Relaxed structures: GaAl3N2P2

In GaAl3N2P2, every Ga atom was replaced by B or In. Each began in the structure of GaAl3N2P2, and the atoms and the lattice relaxed within its symmetry.

GaAl3N2P2 (P3m1), relaxed in MS0 (VASP):
{"group": "P3m1", "cell": {"a": 3.52, "c": 11.489}, "sites": [["Al", "1a", 0, 0, 0.2518], ["Al", "1c", "2/3", "1/3", 0.5422], ["Al", "1c", "2/3", "1/3", 0.9617], ["Ga", "1a", 0, 0, 0.7527], ["N", "1a", 0, 0, 0.9208], ["N", "1c", "2/3", "1/3", 0.7067], ["P", "1a", 0, 0, 0.4567], ["P", "1c", "2/3", "1/3", 0.1673]]}

GaAl3N2P2 (P3m1), relaxed in HISS (our DFT code):
{"group": "P3m1", "cell": {"a": 3.479, "c": 11.49}, "sites": [["Al", "1a", 0, 0, 0.252], ["Al", "1c", "2/3", "1/3", 0.5432], ["Al", "1c", "2/3", "1/3", 0.9617], ["Ga", "1a", 0, 0, 0.7533], ["N", "1a", 0, 0, 0.9202], ["N", "1c", "2/3", "1/3", 0.7072], ["P", "1a", 0, 0, 0.4562], ["P", "1c", "2/3", "1/3", 0.1662]]}

BAl3N2P2 (P3m1), unstable to distortion according to a learned potential, relaxed in r2SCAN+SOC (our DFT code):
{"group": "P3m1", "cell": {"a": 3.501, "c": 10.736}, "sites": [["Al", "1a", 0, 0, 0.2456], ["Al", "1c", "2/3", "1/3", 0.5595], ["Al", "1c", "2/3", "1/3", 0.9268], ["B", "1a", 0, 0, 0.7739], ["N", "1a", 0, 0, 0.9046], ["N", "1c", "2/3", "1/3", 0.7349], ["P", "1a", 0, 0, 0.464], ["P", "1c", "2/3", "1/3", 0.1508]]}

BAl3N2P2 (P3m1), unstable to distortion according to a learned potential, relaxed in MS0 (VASP):
{"group": "P3m1", "cell": {"a": 3.522, "c": 10.673}, "sites": [["Al", "1a", 0, 0, 0.2447], ["Al", "1c", "2/3", "1/3", 0.559], ["Al", "1c", "2/3", "1/3", 0.9267], ["B", "1a", 0, 0, 0.7735], ["N", "1a", 0, 0, 0.9045], ["N", "1c", "2/3", "1/3", 0.735], ["P", "1a", 0, 0, 0.4648], ["P", "1c", "2/3", "1/3", 0.1516]]}

BAl3N2P2 (P3m1), unstable to distortion according to a learned potential, relaxed in HSE06 (our DFT code):
{"group": "P3m1", "cell": {"a": 3.478, "c": 10.771}, "sites": [["Al", "1a", 0, 0, 0.2467], ["Al", "1c", "2/3", "1/3", 0.5604], ["Al", "1c", "2/3", "1/3", 0.9269], ["B", "1a", 0, 0, 0.7732], ["N", "1a", 0, 0, 0.9039], ["N", "1c", "2/3", "1/3", 0.7347], ["P", "1a", 0, 0, 0.4639], ["P", "1c", "2/3", "1/3", 0.1502]]}

BAl3N2P2 (P3m1), unstable to distortion according to a learned potential, relaxed in HISS (our DFT code):
{"group": "P3m1", "cell": {"a": 3.462, "c": 10.731}, "sites": [["Al", "1a", 0, 0, 0.2461], ["Al", "1c", "2/3", "1/3", 0.5591], ["Al", "1c", "2/3", "1/3", 0.9287], ["B", "1a", 0, 0, 0.7734], ["N", "1a", 0, 0, 0.9038], ["N", "1c", "2/3", "1/3", 0.7341], ["P", "1a", 0, 0, 0.4639], ["P", "1c", "2/3", "1/3", 0.1509]]}

InAl3N2P2 (P3m1), relaxed in r2SCAN+SOC (our DFT code):
{"group": "P3m1", "cell": {"a": 3.591, "c": 11.838}, "sites": [["Al", "1a", 0, 0, 0.2528], ["Al", "1c", "2/3", "1/3", 0.5328], ["Al", "1c", "2/3", "1/3", 0.9743], ["In", "1a", 0, 0, 0.7495], ["N", "1a", 0, 0, 0.9339], ["N", "1c", "2/3", "1/3", 0.6915], ["P", "1a", 0, 0, 0.4518], ["P", "1c", "2/3", "1/3", 0.1735]]}

InAl3N2P2 (P3m1), relaxed in MS0 (VASP):
{"group": "P3m1", "cell": {"a": 3.604, "c": 11.816}, "sites": [["Al", "1a", 0, 0, 0.2524], ["Al", "1c", "2/3", "1/3", 0.5317], ["Al", "1c", "2/3", "1/3", 0.9748], ["In", "1a", 0, 0, 0.7494], ["N", "1a", 0, 0, 0.9348], ["N", "1c", "2/3", "1/3", 0.6907], ["P", "1a", 0, 0, 0.4519], ["P", "1c", "2/3", "1/3", 0.1743]]}

InAl3N2P2 (P3m1), relaxed in HSE06 (our DFT code):
{"group": "P3m1", "cell": {"a": 3.586, "c": 11.814}, "sites": [["Al", "1a", 0, 0, 0.2527], ["Al", "1c", "2/3", "1/3", 0.5333], ["Al", "1c", "2/3", "1/3", 0.9739], ["In", "1a", 0, 0, 0.7493], ["N", "1a", 0, 0, 0.9332], ["N", "1c", "2/3", "1/3", 0.6923], ["P", "1a", 0, 0, 0.4521], ["P", "1c", "2/3", "1/3", 0.1733]]}

InAl3N2P2 (P3m1), relaxed in HISS (our DFT code):
{"group": "P3m1", "cell": {"a": 3.569, "c": 11.762}, "sites": [["Al", "1a", 0, 0, 0.2527], ["Al", "1c", "2/3", "1/3", 0.5337], ["Al", "1c", "2/3", "1/3", 0.9738], ["In", "1a", 0, 0, 0.7491], ["N", "1a", 0, 0, 0.9322], ["N", "1c", "2/3", "1/3", 0.6928], ["P", "1a", 0, 0, 0.4525], ["P", "1c", "2/3", "1/3", 0.1732]]}

InAl3N2P2 (P3m1), held on the lattice of GaAl3N2P2, relaxed in r2SCAN+SOC (our DFT code):
{"group": "P3m1", "cell": {"a": 3.503, "c": 11.539}, "sites": [["Al", "1a", 0, 0, 0.2526], ["Al", "1c", "2/3", "1/3", 0.5328], ["Al", "1c", "2/3", "1/3", 0.9735], ["In", "1a", 0, 0, 0.7501], ["N", "1a", 0, 0, 0.9355], ["N", "1c", "2/3", "1/3", 0.6927], ["P", "1a", 0, 0, 0.4507], ["P", "1c", "2/3", "1/3", 0.172]]}

InAl3N2P2 (P3m1), held on the lattice of GaAl3N2P2, relaxed in MS0 (VASP):
{"group": "P3m1", "cell": {"a": 3.519, "c": 11.494}, "sites": [["Al", "1a", 0, 0, 0.2521], ["Al", "1c", "2/3", "1/3", 0.5319], ["Al", "1c", "2/3", "1/3", 0.9734], ["In", "1a", 0, 0, 0.7499], ["N", "1a", 0, 0, 0.9364], ["N", "1c", "2/3", "1/3", 0.6923], ["P", "1a", 0, 0, 0.4511], ["P", "1c", "2/3", "1/3", 0.1728]]}

InAl3N2P2 (P3m1), held on the lattice of GaAl3N2P2, relaxed in HSE06 (our DFT code):
{"group": "P3m1", "cell": {"a": 3.497, "c": 11.536}, "sites": [["Al", "1a", 0, 0, 0.2527], ["Al", "1c", "2/3", "1/3", 0.5335], ["Al", "1c", "2/3", "1/3", 0.9731], ["In", "1a", 0, 0, 0.75], ["N", "1a", 0, 0, 0.9347], ["N", "1c", "2/3", "1/3", 0.6934], ["P", "1a", 0, 0, 0.4509], ["P", "1c", "2/3", "1/3", 0.1717]]}

InAl3N2P2 (P3m1), held on the lattice of GaAl3N2P2, relaxed in HISS (our DFT code):
{"group": "P3m1", "cell": {"a": 3.479, "c": 11.49}, "sites": [["Al", "1a", 0, 0, 0.2528], ["Al", "1c", "2/3", "1/3", 0.5339], ["Al", "1c", "2/3", "1/3", 0.9731], ["In", "1a", 0, 0, 0.7498], ["N", "1a", 0, 0, 0.9338], ["N", "1c", "2/3", "1/3", 0.6937], ["P", "1a", 0, 0, 0.4512], ["P", "1c", "2/3", "1/3", 0.1718]]}
